Relaxed structures: ScGaN2

Biaxial strain was applied to ScGaN2 in the (0001) plane. Positive strain is tensile. Indices refer to the conventional cell of the ordered crystal (R-3m). On the cubic axes of the simpler crystal in which Sc and Ga aren't told apart, (0001) is of the type {111}. The atoms and the rest of the lattice relaxed, so that the only stress is the imposed one.

ScGaN2 (R-3m), -1% biaxial strain in the (0001) plane, relaxed in PBE (VASP):
{"group": "R-3m", "cell": {"a": 3.11, "c": 15.016}, "sites": [["Ga", "3a", 0, 0, 0], ["N", "6c", 0, 0, 0.2531], ["Sc", "3b", 0, 0, 0.5]]}

ScGaN2 (R-3m), -0.5% biaxial strain in the (0001) plane, relaxed in PBE (VASP):
{"group": "R-3m", "cell": {"a": 3.126, "c": 14.983}, "sites": [["Ga", "3a", 0, 0, 0], ["N", "6c", 0, 0, 0.253], ["Sc", "3b", 0, 0, 0.5]]}

ScGaN2 (R-3m), +0.5% biaxial strain in the (0001) plane, relaxed in PBE (VASP):
{"group": "R-3m", "cell": {"a": 3.158, "c": 14.917}, "sites": [["Ga", "3a", 0, 0, 0], ["N", "6c", 0, 0, 0.2529], ["Sc", "3b", 0, 0, 0.5]]}

ScGaN2 (R-3m), +1% biaxial strain in the (0001) plane, relaxed in PBE (VASP):
{"group": "R-3m", "cell": {"a": 3.173, "c": 14.884}, "sites": [["Ga", "3a", 0, 0, 0], ["N", "6c", 0, 0, 0.2528], ["Sc", "3b", 0, 0, 0.5]]}

ScGaN2 (R-3m), +1% biaxial strain in the (0001) plane, other dimensions held, relaxed in PBE (VASP):
{"group": "R-3m", "cell": {"a": 3.173, "c": 14.95}, "sites": [["Ga", "3a", 0, 0, 0], ["N", "6c", 0, 0, 0.2528], ["Sc", "3b", 0, 0, 0.5]]}
